Relaxed structures: AuAg3

The outermost plane of Ag on both faces of a (0001) film of AuAg3 was replaced by Mg, Pd or Pt. The film has 16 atoms in its cell. They relaxed, at the in-plane lattice that an earlier step gave it.

A (0001) film of AuAg3, about 9 Å thick, relaxed in PBEsol (VASP):
16
Lattice="5.7278 0 0 -2.8639 4.9604 0 0 0 20.0717" pbc="T T F"
Ag 0 1.65 6.525
Au 2.864 1.653 6.53
Ag -1.435 4.136 6.525
Ag 1.435 4.136 6.525
Ag 1.428 0.824 8.868
Ag 4.3 0.824 8.868
Au 0 3.307 8.878
Ag 2.864 3.312 8.868
Ag 0 1.649 11.204
Au 2.864 1.653 11.193
Ag -1.436 4.136 11.204
Ag 1.436 4.136 11.204
Ag 1.429 0.825 13.547
Ag 4.299 0.825 13.547
Au 0 3.307 13.542
Ag 2.864 3.311 13.547

A (0001) film of AuAg3, about 9 Å thick, with Mg for the outermost Ag, relaxed in PBEsol (VASP):
16
Lattice="5.7278 0 0 -2.8639 4.9604 0 0 0 20.0219" pbc="T T F"
Mg 0 1.66 6.436
Au 2.864 1.653 6.414
Mg -1.427 4.131 6.436
Mg 1.427 4.131 6.436
Au 0 3.307 8.734
Ag 1.435 0.828 8.844
Ag 4.293 0.828 8.844
Ag 2.864 3.304 8.844
Ag 0 1.656 11.178
Ag -1.429 4.132 11.178
Ag 1.429 4.132 11.178
Au 2.864 1.653 11.288
Mg 1.437 0.83 13.586
Mg 4.29 0.83 13.586
Au 0 3.307 13.608
Mg 2.864 3.301 13.586

A (0001) film of AuAg3, about 9 Å thick, with Pd for the outermost Ag, relaxed in PBEsol (VASP):
16
Lattice="5.7278 0 0 -2.8639 4.9604 0 0 0 20.0219" pbc="T T F"
Au 2.864 1.653 6.525
Pd 0 1.654 6.602
Pd -1.431 4.133 6.602
Pd 1.431 4.133 6.602
Ag 1.433 0.828 8.843
Ag 4.294 0.828 8.843
Au 0 3.307 8.835
Ag 2.864 3.305 8.843
Ag 0 1.655 11.179
Au 2.864 1.653 11.187
Ag -1.43 4.133 11.179
Ag 1.43 4.133 11.179
Pd 1.433 0.827 13.42
Pd 4.295 0.827 13.42
Pd 2.864 3.306 13.42
Au 0 3.307 13.497

A (0001) film of AuAg3, about 9 Å thick, with Pt for the outermost Ag, relaxed in PBEsol (VASP):
16
Lattice="5.7278 0 0 -2.8639 4.9604 0 0 0 20.0219" pbc="T T F"
Au 2.864 1.653 6.468
Pt 0 1.648 6.581
Pt -1.437 4.137 6.581
Pt 1.437 4.137 6.581
Ag 1.439 0.831 8.847
Ag 4.288 0.831 8.847
Au 0 3.307 8.844
Ag 2.864 3.298 8.847
Ag 0 1.662 11.175
Au 2.864 1.653 11.178
Ag -1.425 4.129 11.175
Ag 1.425 4.129 11.175
Pt 1.427 0.824 13.441
Pt 4.301 0.824 13.441
Pt 2.864 3.313 13.441
Au 0 3.307 13.554
